Relaxed structures: Au8S

Hydrostatic pressure was applied to Au8S. The atoms and the lattice relaxed at each pressure.

Au8S (F-43m), unstable to distortion according to a learned potential, relaxed in r2SCAN (VASP):
{"group": "F-43m", "cell": {"a": 8.934}, "sites": [["Au", "16e", 0.1287, 0.1287, 0.8713], ["Au", "16e", 0.1443, 0.1443, 0.3557], ["S", "4b", 0, 0, 0.5]]}

Au8S (F-43m), unstable to distortion according to a learned potential, relaxed in PBEsol (Quantum ESPRESSO):
{"group": "F-43m", "cell": {"a": 8.815}, "sites": [["Au", "16e", 0.1267, 0.1267, 0.8733], ["Au", "16e", 0.144, 0.144, 0.356], ["S", "4b", 0, 0, 0.5]]}

Au8S (F-43m), at 2 GPa, relaxed in r2SCAN (VASP):
{"group": "F-43m", "cell": {"a": 8.877}, "sites": [["Au", "16e", 0.1273, 0.1273, 0.8727], ["Au", "16e", 0.1442, 0.1442, 0.3558], ["S", "4b", 0, 0, 0.5]]}

Au8S (F-43m), at 2 GPa, relaxed in PBEsol (Quantum ESPRESSO):
{"group": "F-43m", "cell": {"a": 8.769}, "sites": [["Au", "16e", 0.1263, 0.1263, 0.8737], ["Au", "16e", 0.1439, 0.1439, 0.3561], ["S", "4b", 0, 0, 0.5]]}

Au8S (F-43m), at 4 GPa, relaxed in r2SCAN (VASP):
{"group": "F-43m", "cell": {"a": 8.829}, "sites": [["Au", "16e", 0.1267, 0.1267, 0.8733], ["Au", "16e", 0.1441, 0.1441, 0.3559], ["S", "4b", 0, 0, 0.5]]}

Au8S (F-43m), at 4 GPa, relaxed in PBEsol (Quantum ESPRESSO):
{"group": "F-43m", "cell": {"a": 8.728}, "sites": [["Au", "16e", 0.1261, 0.1261, 0.8739], ["Au", "16e", 0.1439, 0.1439, 0.3561], ["S", "4b", 0, 0, 0.5]]}

Au8S (F-43m), at 6 GPa, relaxed in r2SCAN (VASP):
{"group": "F-43m", "cell": {"a": 8.784}, "sites": [["Au", "16e", 0.1264, 0.1264, 0.8736], ["Au", "16e", 0.144, 0.144, 0.356], ["S", "4b", 0, 0, 0.5]]}

Au8S (F-43m), at 6 GPa, relaxed in PBEsol (Quantum ESPRESSO):
{"group": "F-43m", "cell": {"a": 8.689}, "sites": [["Au", "16e", 0.126, 0.126, 0.874], ["Au", "16e", 0.1438, 0.1438, 0.3562], ["S", "4b", 0, 0, 0.5]]}
